Relaxed structures: CdSc2S4

In CdSc2S4, every S atom was replaced by O or Te. Each began in the structure of CdSc2S4, and the atoms and the lattice relaxed within its symmetry.

CdSc2S4 (I-4), relaxed in r2SCAN (VASP):
{"group": "I-4", "cell": {"a": 5.741, "c": 11.43}, "sites": [["Cd", "2a", 0, 0, 0], ["S", "8g", 0.2399, 0.2443, 0.3719], ["Sc", "2b", 0, 0, 0.5], ["Sc", "2c", 0, 0.5, 0.25]]}

CdSc2S4 (I-4), relaxed in LDA (SIESTA):
{"group": "I-4", "cell": {"a": 5.501, "c": 11.16}, "sites": [["Cd", "2a", 0, 0, 0], ["S", "8g", 0.2297, 0.7452, 0.6347], ["Sc", "2b", 0, 0, 0.5], ["Sc", "2c", 0, 0.5, 0.25]]}

CdSc2O4 (I-4), relaxed in PBE (VASP):
{"group": "I-4", "cell": {"a": 5.044, "c": 9.601}, "sites": [["Cd", "2a", 0, 0, 0], ["O", "8g", 0.192, 0.2681, 0.3843], ["Sc", "2b", 0, 0, 0.5], ["Sc", "2c", 0, 0.5, 0.25]]}

CdSc2Te4 (I-4), relaxed in PBE (VASP):
{"group": "I-4", "cell": {"a": 6.451, "c": 12.812}, "sites": [["Cd", "2a", 0, 0, 0], ["Sc", "2b", 0, 0, 0.5], ["Sc", "2c", 0, 0.5, 0.25], ["Te", "8g", 0.2351, 0.745, 0.6326]]}

CdSc2Te4 (I-4), relaxed in LDA (SIESTA):
{"group": "I-4", "cell": {"a": 6.176, "c": 12.289}, "sites": [["Cd", "2a", 0, 0, 0], ["Sc", "2b", 0, 0, 0.5], ["Sc", "2c", 0, 0.5, 0.25], ["Te", "8g", 0.222, 0.7302, 0.6389]]}
